Relaxed structures: TbLaTe6

Biaxial strain was applied to a sheet of TbLaTe6 in its plane. Positive strain is tensile. Only the atoms relaxed in the strained cells.

A sheet of TbLaTe6, spin-polarized, relaxed in PBEsol:
8
Lattice="-4.3269 0 0 0 -4.3269 0 0 0 22.2604" pbc="T T F"
Te -2.163 -2.163 6.546
Te 0 0 6.546
Tb -2.163 0 9.002
Te 0 -2.163 9.853
Te -2.163 0 12.173
La 0 -2.163 13.16
Te -2.163 -2.163 15.726
Te 0 0 15.726

A sheet of TbLaTe6, -0.8% biaxial strain in its plane, spin-polarized, relaxed in PBEsol:
8
Lattice="-4.2924 0 0 0 -4.2924 0 0 0 22.2604" pbc="T T F"
Te -2.146 -2.146 6.521
Te 0 0 6.521
Tb -2.146 0 8.986
Te 0 -2.146 9.853
Te -2.146 0 12.169
La 0 -2.146 13.175
Te -2.146 -2.146 15.754
Te 0 0 15.754

A sheet of TbLaTe6, +0.8% biaxial strain in its plane, spin-polarized, relaxed in PBEsol:
8
Lattice="-4.3616 0 0 0 -4.3616 0 0 0 22.2604" pbc="T T F"
Te -2.181 -2.181 6.573
Te 0 0 6.573
Tb -2.181 0 9.016
Te 0 -2.181 9.853
Te -2.181 0 12.177
La 0 -2.181 13.145
Te -2.181 -2.181 15.697
Te 0 0 15.697

A sheet of TbLaTe6, +1.6% biaxial strain in its plane, spin-polarized, relaxed in PBEsol:
8
Lattice="-4.3963 0 0 0 -4.3963 0 0 0 22.2604" pbc="T T F"
Te -2.198 -2.198 6.6
Te 0 0 6.6
Tb -2.198 0 9.029
Te 0 -2.198 9.852
Te -2.198 0 12.181
La 0 -2.198 13.132
Te -2.198 -2.198 15.669
Te 0 0 15.669
